Relaxed structures: Sr3YIr8

One point defect at a time was put into Sr3YIr8: Ir vacancy (site 3 of 4); He interstitial. The perfect cell has 36 atoms. Its lattice was held, and the atoms relaxed.

Sr3YIr8 (Cm), relaxed in r2SCAN:
{"group": "Cm", "cell": {"a": 9.391, "b": 5.422, "c": 9.356, "beta": 109.55}, "sites": [["Ir", "2a", 0.1891, 0, 0.5672], ["Ir", "2a", 0.1891, 0.5, 0.0673], ["Ir", "2a", 0.4387, 0, 0.8236], ["Ir", "2a", 0.439, 0.5, 0.3101], ["Ir", "4b", 0.1854, 0.2471, 0.3105], ["Ir", "4b", 0.1925, 0.2474, 0.8233], ["Sr", "2a", 0.0001, 0, 0.9992], ["Sr", "2a", 0.0028, 0.5, 0.509], ["Sr", "2a", 0.376, 0.5, 0.6273], ["Y", "2a", 0.3764, 0, 0.1298]]}

Sr3YIr8 (Cm), relaxed in PBEsol:
{"group": "Cm", "cell": {"a": 9.318, "b": 5.38, "c": 9.297, "beta": 109.52}, "sites": [["Ir", "2a", 0.189, 0, 0.5671], ["Ir", "2a", 0.1891, 0.5, 0.0672], ["Ir", "2a", 0.4388, 0.5, 0.311], ["Ir", "2a", 0.439, 0, 0.8226], ["Ir", "4b", 0.1861, 0.2474, 0.3111], ["Ir", "4b", 0.1918, 0.2473, 0.8226], ["Sr", "2a", 0.0028, 0.5, 0.5085], ["Sr", "2a", 0.3759, 0.5, 0.6277], ["Sr", "2a", 0.4999, 0.5, 0.9997], ["Y", "2a", 0.3765, 0, 0.1297]]}

A neutral Ir vacancy (site 3 of 4) in Sr3YIr8 (Cm), 36-atom cell, relaxed in r2SCAN:
35
Lattice="2.7111 -1.5652 -8.8164 0 -9.3914 0 -8.1332 4.6957 0" pbc="T T T"
Sr -0.081 -6.214 -8.67
Ir -0.028 -9.373 -8.207
Ir -2.784 -4.654 -8.187
Ir -5.452 0.015 -8.207
Y -5.449 -3.115 -7.693
Y 0.001 -3.027 -7.731
Y -2.8 1.512 -7.731
Ir 1.406 -10.138 -6.074
Ir -4.13 -5.471 -6.149
Ir -2.749 -3.079 -6.149
Ir -4.073 -0.844 -6.074
Ir -1.38 -0.806 -6.094
Ir -5.414 1.598 -6.094
Ir 0.144 -7.841 -5.993
Ir 1.44 -5.595 -5.993
Sr -2.648 -7.787 -4.401
Sr -0.003 -3.204 -4.401
Sr -5.335 -3.181 -4.265
Ir 0.138 -6.34 -3.789
Ir -2.68 -1.532 -3.794
Ir -5.436 3.087 -3.794
Sr -2.699 -4.703 -3.316
Sr -5.399 0.016 -3.28
Sr -0.002 -0.028 -3.28
Ir -4.02 -7.006 -1.595
Ir -6.763 -2.356 -1.555
Ir -1.365 -2.407 -1.595
Ir -2.751 -0.012 -1.585
Ir -6.787 2.388 -1.585
Ir -1.381 -6.953 -1.537
Ir -5.428 -4.738 -1.512
Ir -0.091 -4.719 -1.537
Ir -4.033 -2.321 -1.512
Sr -5.462 0.032 -0.049
Sr -0.048 0.018 -0.049

A neutral Ir vacancy (site 3 of 4) in Sr3YIr8 (Cm), 36-atom cell, relaxed in PBEsol:
35
Lattice="2.69 -1.5531 -8.7632 0 -9.3183 0 -8.0699 4.6592 0" pbc="T T T"
Sr -0.058 -6.179 -8.628
Ir -5.398 0.019 -8.167
Ir -0.025 0.006 -8.167
Ir -2.755 -4.622 -8.145
Y -0.006 -3.017 -7.674
Y -2.77 1.513 -7.674
Y -5.412 -3.088 -7.645
Ir -4.099 -5.407 -6.097
Ir -2.747 -3.065 -6.097
Ir 1.387 -10.057 -6.038
Ir 0.113 -7.779 -5.954
Ir 1.414 -5.526 -5.954
Ir -4.047 -0.832 -6.038
Ir -1.375 -0.777 -6.047
Ir -5.395 1.579 -6.047
Sr -2.641 -7.725 -4.367
Sr -0.01 -3.169 -4.367
Sr -5.309 -3.147 -4.25
Ir 0.13 -6.287 -3.772
Ir -2.665 -1.52 -3.78
Ir -5.396 3.068 -3.78
Sr -2.67 -4.671 -3.298
Sr -5.353 0.01 -3.252
Sr 0.004 -0.029 -3.252
Ir -4.004 -6.947 -1.577
Ir -1.366 -2.377 -1.577
Ir -2.704 -0.009 -1.578
Ir -6.724 2.346 -1.578
Ir -1.363 -6.923 -1.542
Ir -5.357 -4.687 -1.524
Ir -0.066 -4.677 -1.542
Ir -6.722 -2.331 -1.542
Ir -3.999 -2.335 -1.524
Sr -5.404 0.02 -0.039
Sr -0.029 0.01 -0.039

A neutral He interstitial in Sr3YIr8 (Cm), 36-atom cell, relaxed in r2SCAN:
37
Lattice="2.7111 -1.5652 -8.8164 0 -9.3914 0 -8.1332 4.6957 0" pbc="T T T"
Sr -0.044 -6.313 -8.814
Ir -2.679 -4.683 -8.255
Ir -5.443 -0.003 -8.244
Ir -0.058 -0.048 -8.247
Y -2.7 -7.807 -7.688
Y -5.402 -3.127 -7.707
Y 0.015 -3.125 -7.741
Ir -1.4 -0.79 -6.16
Ir 1.429 -10.046 -6.087
Ir -4.083 -5.486 -6.103
Ir 1.302 -5.48 -6.137
Ir -1.321 -5.433 -6.15
Ir -2.646 -3.117 -6.093
Ir -4.018 -0.717 -6.097
Ir -5.3 1.582 -6.117
Ir 0.07 -7.822 -6.04
Sr 0.236 -2.966 -4.458
Sr -5.386 -3.078 -4.36
Sr -2.687 -7.817 -4.343
He -1.321 -4.062 -3.945
Ir 0.026 -6.32 -3.831
Ir -5.44 -6.214 -3.846
Ir -2.701 -1.587 -3.836
Sr -5.453 -0.018 -3.314
Sr -0.064 -0.013 -3.298
Sr -2.968 -4.822 -3.171
Ir -1.316 -7.008 -1.572
Ir -5.563 -4.698 -1.583
Ir -0.102 -4.689 -1.584
Ir -6.821 -2.42 -1.628
Ir -1.411 -2.442 -1.626
Ir -2.802 -0.002 -1.575
Ir -4.032 -2.318 -1.542
Ir -4.147 2.244 -1.543
Ir -6.745 2.366 -1.544
Sr -5.502 -0.041 -0.026
Sr -0.052 -0.015 -0.019

A neutral He interstitial in Sr3YIr8 (Cm), 36-atom cell, relaxed in PBEsol:
37
Lattice="2.69 -1.5531 -8.7632 0 -9.3183 0 -8.0699 4.6592 0" pbc="T T T"
Sr -0.036 -6.257 -8.761
Ir -2.663 -4.649 -8.202
Ir -5.395 0 -8.198
Ir -0.052 -0.044 -8.198
Y -5.364 -3.1 -7.659
Y 0.012 -3.101 -7.689
Y -2.679 -7.748 -7.642
Ir 1.415 -9.98 -6.052
Ir -4.044 -5.439 -6.058
Ir -1.313 -5.399 -6.097
Ir 1.303 -5.434 -6.086
Ir -1.382 -0.779 -6.107
Ir -3.996 -0.728 -6.064
Ir -5.271 1.57 -6.084
Ir 0.056 -7.763 -6.01
Ir -2.643 -3.094 -6.048
Sr 0.233 -2.946 -4.435
Sr -2.673 -7.763 -4.323
Sr -5.354 -3.059 -4.333
He -1.321 -4.008 -3.914
Ir 0.015 -6.257 -3.812
Ir -5.396 -6.168 -3.822
Ir -2.679 -1.58 -3.815
Sr -5.403 -0.018 -3.292
Sr -0.056 -0.009 -3.277
Sr -2.94 -4.787 -3.15
Ir -1.315 -6.966 -1.572
Ir -5.509 -4.665 -1.574
Ir -0.087 -4.656 -1.589
Ir -6.765 -2.388 -1.611
Ir -1.396 -2.412 -1.621
Ir -2.763 -0.004 -1.572
Ir -4.008 -2.307 -1.545
Ir -4.113 2.234 -1.538
Ir -6.7 2.339 -1.544
Sr -5.447 -0.037 -0.023
Sr -0.045 -0.013 -0.019
